Cubic Mn3S4 from first principles

This crystal was built from Co3S4 (Fd-3m) by replacing Co by Mn.

Structure relaxed by PBE in the program VASP. Relaxed separately: the machine-learned potential PET-OMat-S.

Computing times, on virtual CPUs of a shared server
Method | k-points | One run
PBE (VASP) | 6×6×6 | 7.2 min on 2 CPUs
PET-OMat-S | n/a | under 1 s on 1 CPU
One run is the wall time to compute the 14-atom cell from scratch, at fixed geometry with those k-points, plus any analysis of its bands, orbitals and charges, which differs between methods.

The density of states is a broadened average over interpolated bands, and can be 20% or more from the value at the Fermi level itself. The formation energy's elemental references include antiferromagnetic fcc Mn and the S8 molecule. Bulk Mn3S4 was computed with parallel spins. At its relaxed geometry under PBE, the lower of two antiparallel starts ends about 140 meV per magnetic atom lower, so the moment, gap and stability given are not the ground state's.

The crystal is cubic (Fd-3m). Its primitive cell in POSCAR format:
Mn3S4
1.0
5.0633 -3.5803 3.5803
5.0633 3.5803 3.5803
0 0 7.1606
S Mn
8 6
Direct
0.3658 0.3658 0.3658
0.3475 0.8842 0.8842
0.8842 0.8842 0.3475
0.8842 0.3475 0.8842
0.3658 0.3658 0.9025
0.3658 0.9025 0.3658
0.8842 0.8842 0.8842
0.9025 0.3658 0.3658
0.125 0.125 0.625
0.125 0.625 0.125
0.625 0.125 0.125
0.125 0.125 0.125
0.75 0.75 0.75
0.5 0.5 0.5

Property | PBE | PET-OMat-S
Formation energy (eV/atom) | −0.534 | −0.573
Spin moment per atom (μB) | 1.72 | n/a
Volume per atom (Å³) | 18.54 | 18.62
Bulk modulus (GPa) | n/a | 22
Density of states within 0.4 eV of E_F (states/eV per atom) | 0.78 | n/a

It has no band gap in PBE, and the states at the Fermi level are mainly Mn d.

At 0 K, PET-OMat-S finds no imaginary vibration at the zone centre.